Relaxed structures: Ga4Al20SiAs11Sb12

A second Si atom was put on As sites at different distances from the first, in Si-doped GaAl5As3Sb3. All runs used one cell of 48 atoms, in which the atoms and the lattice relaxed.

Ga4Al20SiAs11Sb12 (P3m1), relaxed in r2SCAN:
{"group": "P3m1", "cell": {"a": 8.363, "c": 20.668}, "sites": [["Al", "1a", 0, 0, 0.8245], ["Al", "1b", "1/3", "2/3", 0.002], ["Al", "1b", "1/3", "2/3", 0.489], ["Al", "1c", "2/3", "1/3", 0.1814], ["Al", "1c", "2/3", "1/3", 0.6704], ["Al", "3d", 0.0003, 0.5001, 0.8246], ["Al", "3d", 0.1661, 0.3322, 0.6688], ["Al", "3d", 0.1673, 0.3346, 0.1809], ["Al", "3d", 0.3268, 0.1634, 0.4883], ["Al", "3d", 0.3334, 0.1667, 0.0026], ["As", "1c", "2/3", "1/3", 0.2996], ["As", "1c", "2/3", "1/3", 0.7894], ["As", "3d", 0.1663, 0.3325, 0.2986], ["As", "3d", 0.1667, 0.3334, 0.7883], ["As", "3d", 0.5007, 0.0014, 0.4556], ["Ga", "1a", 0, 0, 0.3407], ["Ga", "3d", 0.0024, 0.5012, 0.3363], ["Sb", "1a", 0, 0, 0.9539], ["Sb", "1b", "1/3", "2/3", 0.1299], ["Sb", "1b", "1/3", "2/3", 0.6194], ["Sb", "3d", 0.3333, 0.1667, 0.131], ["Sb", "3d", 0.3354, 0.1677, 0.6191], ["Sb", "3d", 0.5001, 0.0002, 0.9538], ["Si", "1a", 0, 0, 0.456]]}

Ga4Al20SiAs11Sb12 (P3m1), relaxed in PBEsol:
{"group": "P3m1", "cell": {"a": 8.341, "c": 20.62}, "sites": [["Al", "1a", 0, 0, 0.8244], ["Al", "1b", "1/3", "2/3", 0.002], ["Al", "1b", "1/3", "2/3", 0.4889], ["Al", "1c", "2/3", "1/3", 0.1816], ["Al", "1c", "2/3", "1/3", 0.6705], ["Al", "3d", 0.0004, 0.5002, 0.8245], ["Al", "3d", 0.166, 0.332, 0.6687], ["Al", "3d", 0.1674, 0.3347, 0.1811], ["Al", "3d", 0.3267, 0.1634, 0.488], ["Al", "3d", 0.3334, 0.1667, 0.0027], ["As", "1c", "2/3", "1/3", 0.3001], ["As", "1c", "2/3", "1/3", 0.7896], ["As", "3d", 0.1661, 0.3322, 0.2991], ["As", "3d", 0.1667, 0.3333, 0.7883], ["As", "3d", 0.5008, 0.0017, 0.4558], ["Ga", "1a", 0, 0, 0.3407], ["Ga", "3d", 0.0025, 0.5012, 0.3363], ["Sb", "1a", 0, 0, 0.9537], ["Sb", "1b", "1/3", "2/3", 0.1298], ["Sb", "1b", "1/3", "2/3", 0.6192], ["Sb", "3d", 0.3333, 0.1667, 0.131], ["Sb", "3d", 0.3357, 0.1678, 0.6187], ["Sb", "3d", 0.5001, 0.0003, 0.9536], ["Si", "1a", 0, 0, 0.4561]]}

Ga2Al10SiAs5Sb6 (Cm), close pair, relaxed in r2SCAN:
{"group": "Cm", "cell": {"a": 14.428, "b": 8.381, "c": 20.681, "beta": 90.12}, "sites": [["Al", "2a", 0.0018, 0.5, 0.511], ["Al", "2a", 0.005, 0, 0.5122], ["Al", "2a", 0.1669, 0.5, 0.1759], ["Al", "2a", 0.167, 0, 0.1753], ["Al", "2a", 0.3281, 0, 0.8179], ["Al", "2a", 0.3308, 0.5, 0.8173], ["Al", "2a", 0.3345, 0, 0.331], ["Al", "2a", 0.3353, 0.5, 0.3299], ["Al", "2a", 0.4984, 0, 0.9978], ["Al", "2a", 0.4985, 0.5, 0.9969], ["Al", "4b", 0.0803, 0.2516, 0.8182], ["Al", "4b", 0.0851, 0.2495, 0.331], ["Al", "4b", 0.2481, 0.2512, 0.9978], ["Al", "4b", 0.251, 0.2468, 0.5115], ["Al", "4b", 0.4172, 0.2498, 0.1752], ["As", "2a", 0.1694, 0.5, 0.5447], ["As", "2a", 0.3341, 0, 0.2115], ["As", "2a", 0.3343, 0.5, 0.2108], ["As", "2a", 0.3344, 0.5, 0.6995], ["As", "4b", 0.0828, 0.2492, 0.7007], ["As", "4b", 0.084, 0.2498, 0.2117], ["As", "4b", 0.4196, 0.2519, 0.5446], ["Ga", "2a", 0.1661, 0.5, 0.6644], ["Ga", "2a", 0.1675, 0, 0.6609], ["Ga", "4b", 0.4127, 0.2412, 0.6642], ["Sb", "2a", 0.0021, 0, 0.3813], ["Sb", "2a", 0.0021, 0.5, 0.3806], ["Sb", "2a", 0.1652, 0.5, 0.0471], ["Sb", "2a", 0.1657, 0, 0.046], ["Sb", "2a", 0.4967, 0, 0.8697], ["Sb", "2a", 0.4982, 0.5, 0.8685], ["Sb", "4b", 0.2477, 0.2517, 0.8698], ["Sb", "4b", 0.2527, 0.2515, 0.3808], ["Sb", "4b", 0.4157, 0.2504, 0.0461], ["Si", "2a", 0.1711, 0, 0.5451], ["Si", "2a", 0.3331, 0, 0.7013]]}

Ga2Al10SiAs5Sb6 (Cm), close pair, relaxed in PBEsol:
{"group": "Cm", "cell": {"a": 14.374, "b": 8.36, "c": 20.646, "beta": 90.04}, "sites": [["Al", "2a", 0.0013, 0, 0.0023], ["Al", "2a", 0.0013, 0.5, 0.0034], ["Al", "2a", 0.1649, 0.5, 0.6704], ["Al", "2a", 0.166, 0, 0.6689], ["Al", "2a", 0.1691, 0.5, 0.1831], ["Al", "2a", 0.1713, 0, 0.1825], ["Al", "2a", 0.3331, 0, 0.8246], ["Al", "2a", 0.3332, 0.5, 0.8238], ["Al", "2a", 0.4951, 0, 0.4878], ["Al", "2a", 0.4985, 0.5, 0.4887], ["Al", "4b", 0.0829, 0.2497, 0.8247], ["Al", "4b", 0.2494, 0.2464, 0.4882], ["Al", "4b", 0.2518, 0.2513, 0.0023], ["Al", "4b", 0.4151, 0.2494, 0.6689], ["Al", "4b", 0.4194, 0.252, 0.1822], ["As", "2a", 0.1653, 0.5, 0.3012], ["As", "2a", 0.1657, 0.5, 0.7894], ["As", "2a", 0.166, 0, 0.7885], ["As", "2a", 0.3306, 0.5, 0.4553], ["As", "4b", 0.0808, 0.252, 0.4553], ["As", "4b", 0.416, 0.2498, 0.7883], ["As", "4b", 0.4171, 0.2487, 0.3], ["Ga", "2a", 0.3315, 0, 0.3392], ["Ga", "2a", 0.334, 0.5, 0.3355], ["Ga", "4b", 0.0871, 0.2409, 0.3356], ["Sb", "2a", 0.0015, 0.5, 0.1316], ["Sb", "2a", 0.003, 0, 0.13], ["Sb", "2a", 0.3341, 0, 0.9538], ["Sb", "2a", 0.3346, 0.5, 0.9525], ["Sb", "2a", 0.4982, 0.5, 0.619], ["Sb", "2a", 0.4984, 0, 0.6183], ["Sb", "4b", 0.0841, 0.2504, 0.9537], ["Sb", "4b", 0.2475, 0.2518, 0.6187], ["Sb", "4b", 0.2519, 0.2516, 0.1301], ["Si", "2a", 0.1674, 0, 0.299], ["Si", "2a", 0.3297, 0, 0.455]]}

Ga2Al10SiAs5Sb6 (P3m1), middle pair, relaxed in r2SCAN:
{"group": "P3m1", "cell": {"a": 8.343, "c": 20.741}, "sites": [["Al", "1a", 0, 0, 0.824], ["Al", "1b", "1/3", "2/3", 0.0025], ["Al", "1b", "1/3", "2/3", 0.4893], ["Al", "1c", "2/3", "1/3", 0.1827], ["Al", "1c", "2/3", "1/3", 0.6707], ["Al", "3d", 0.0004, 0.5002, 0.8248], ["Al", "3d", 0.1663, 0.3327, 0.6693], ["Al", "3d", 0.1669, 0.3338, 0.1826], ["Al", "3d", 0.3285, 0.1642, 0.4884], ["Al", "3d", 0.3322, 0.1661, 0.0022], ["As", "1c", "2/3", "1/3", 0.7894], ["As", "3d", 0.0003, 0.5001, 0.4552], ["As", "3d", 0.1668, 0.3335, 0.7883], ["As", "3d", 0.1675, 0.3349, 0.2994], ["Ga", "1a", 0, 0, 0.34], ["Ga", "3d", 0.5047, 0.0095, 0.3358], ["Sb", "1a", 0, 0, 0.9525], ["Sb", "1b", "1/3", "2/3", 0.1302], ["Sb", "1b", "1/3", "2/3", 0.6194], ["Sb", "3d", 0.0001, 0.5, 0.9536], ["Sb", "3d", 0.3327, 0.1663, 0.1299], ["Sb", "3d", 0.335, 0.1675, 0.6189], ["Si", "1a", 0, 0, 0.4551], ["Si", "1c", "2/3", "1/3", 0.2986]]}

Ga2Al10SiAs5Sb6 (P3m1), middle pair, relaxed in PBEsol:
{"group": "P3m1", "cell": {"a": 8.318, "c": 20.7}, "sites": [["Al", "1a", 0, 0, 0.8238], ["Al", "1b", "1/3", "2/3", 0.0027], ["Al", "1b", "1/3", "2/3", 0.4892], ["Al", "1c", "2/3", "1/3", 0.1833], ["Al", "1c", "2/3", "1/3", 0.6709], ["Al", "3d", 0.0005, 0.5003, 0.8247], ["Al", "3d", 0.1662, 0.3324, 0.6692], ["Al", "3d", 0.1669, 0.3337, 0.183], ["Al", "3d", 0.3283, 0.1642, 0.488], ["Al", "3d", 0.332, 0.166, 0.0024], ["As", "1c", "2/3", "1/3", 0.7896], ["As", "3d", 0.0001, 0.5001, 0.4552], ["As", "3d", 0.1668, 0.3335, 0.7882], ["As", "3d", 0.1675, 0.3349, 0.3001], ["Ga", "1a", 0, 0, 0.3399], ["Ga", "3d", 0.5047, 0.0094, 0.3356], ["Sb", "1a", 0, 0, 0.9522], ["Sb", "1b", "1/3", "2/3", 0.1303], ["Sb", "1b", "1/3", "2/3", 0.619], ["Sb", "3d", 0, 0.5, 0.9535], ["Sb", "3d", 0.3328, 0.1664, 0.1299], ["Sb", "3d", 0.3353, 0.1677, 0.6183], ["Si", "1a", 0, 0, 0.4552], ["Si", "1c", "2/3", "1/3", 0.2992]]}

Ga2Al10SiAs5Sb6 (Cm), far pair, relaxed in r2SCAN:
{"group": "Cm", "cell": {"a": 14.433, "b": 8.355, "c": 20.746, "beta": 90.06}, "sites": [["Al", "2a", 0.0004, 0.5, 0.9953], ["Al", "2a", 0.0007, 0, 0.9981], ["Al", "2a", 0.1661, 0, 0.819], ["Al", "2a", 0.1671, 0.5, 0.8182], ["Al", "2a", 0.1675, 0.5, 0.3276], ["Al", "2a", 0.1676, 0, 0.3271], ["Al", "2a", 0.3299, 0, 0.177], ["Al", "2a", 0.3336, 0.5, 0.1765], ["Al", "2a", 0.4969, 0, 0.5113], ["Al", "2a", 0.4996, 0.5, 0.5112], ["Al", "4b", 0.0852, 0.2445, 0.177], ["Al", "4b", 0.2498, 0.2492, 0.9975], ["Al", "4b", 0.2517, 0.2461, 0.5119], ["Al", "4b", 0.4164, 0.2501, 0.3293], ["Al", "4b", 0.4168, 0.2515, 0.8188], ["As", "2a", 0.166, 0.5, 0.2098], ["As", "2a", 0.1667, 0.5, 0.7005], ["As", "2a", 0.1669, 0, 0.7016], ["As", "2a", 0.3325, 0.5, 0.5453], ["As", "4b", 0.0834, 0.251, 0.5448], ["As", "4b", 0.4162, 0.2496, 0.7015], ["As", "4b", 0.417, 0.2491, 0.2109], ["Ga", "2a", 0.3333, 0, 0.6593], ["Ga", "2a", 0.3344, 0.5, 0.6638], ["Ga", "4b", 0.0826, 0.2484, 0.6637], ["Sb", "2a", 0.0004, 0, 0.3817], ["Sb", "2a", 0.0011, 0.5, 0.3808], ["Sb", "2a", 0.3331, 0.5, 0.0469], ["Sb", "2a", 0.3347, 0, 0.0469], ["Sb", "2a", 0.4998, 0.5, 0.8705], ["Sb", "2a", 0.4999, 0, 0.8679], ["Sb", "4b", 0.0827, 0.252, 0.047], ["Sb", "4b", 0.2493, 0.2515, 0.3821], ["Sb", "4b", 0.2499, 0.2501, 0.8694], ["Si", "2a", 0.1666, 0, 0.2111], ["Si", "2a", 0.3332, 0, 0.5445]]}

Ga2Al10SiAs5Sb6 (Cm), far pair, relaxed in PBEsol:
{"group": "Cm", "cell": {"a": 14.404, "b": 8.323, "c": 20.698, "beta": 90.02}, "sites": [["Al", "2a", 0.0002, 0.5, 0.995], ["Al", "2a", 0.0008, 0, 0.9983], ["Al", "2a", 0.166, 0, 0.8188], ["Al", "2a", 0.1672, 0.5, 0.818], ["Al", "2a", 0.1675, 0.5, 0.3273], ["Al", "2a", 0.1676, 0, 0.3271], ["Al", "2a", 0.3298, 0, 0.1773], ["Al", "2a", 0.3337, 0.5, 0.1767], ["Al", "2a", 0.4969, 0, 0.5113], ["Al", "2a", 0.4996, 0.5, 0.5113], ["Al", "4b", 0.0851, 0.2443, 0.1773], ["Al", "4b", 0.2496, 0.2489, 0.9976], ["Al", "4b", 0.2516, 0.246, 0.512], ["Al", "4b", 0.4162, 0.2502, 0.3294], ["Al", "4b", 0.4167, 0.2518, 0.8186], ["As", "2a", 0.166, 0.5, 0.2094], ["As", "2a", 0.1668, 0.5, 0.7001], ["As", "2a", 0.1672, 0, 0.7011], ["As", "2a", 0.3325, 0.5, 0.5452], ["As", "4b", 0.0835, 0.2512, 0.5447], ["As", "4b", 0.4162, 0.2494, 0.7011], ["As", "4b", 0.4171, 0.2489, 0.2108], ["Ga", "2a", 0.3334, 0, 0.6592], ["Ga", "2a", 0.3345, 0.5, 0.6638], ["Ga", "4b", 0.0826, 0.2484, 0.6637], ["Sb", "2a", 0.0007, 0, 0.3819], ["Sb", "2a", 0.0013, 0.5, 0.3811], ["Sb", "2a", 0.3332, 0.5, 0.0472], ["Sb", "2a", 0.3349, 0, 0.0473], ["Sb", "2a", 0.4999, 0, 0.8677], ["Sb", "2a", 0.4999, 0.5, 0.8708], ["Sb", "4b", 0.0826, 0.2524, 0.0475], ["Sb", "4b", 0.2491, 0.2514, 0.3825], ["Sb", "4b", 0.2499, 0.25, 0.8696], ["Si", "2a", 0.1667, 0, 0.2109], ["Si", "2a", 0.3333, 0, 0.5442]]}
